Relaxed structures: Co3O4

In Co3O4, every O atom was replaced by N or S. Each began in the structure of Co3O4, and the atoms and the lattice relaxed within its symmetry.

Co3N4 (Fd-3m), held on the lattice of Co3O4, relaxed in PBE (VASP) (doubtful):
{"group": "Fd-3m", "origin": 2, "cell": {"a": 8.094}, "sites": [["Co", "8a", 0.125, 0.125, 0.125], ["Co", "16d", 0, 0, 0.5], ["N", "32e", 0.0066, 0.0066, 0.7434]]}
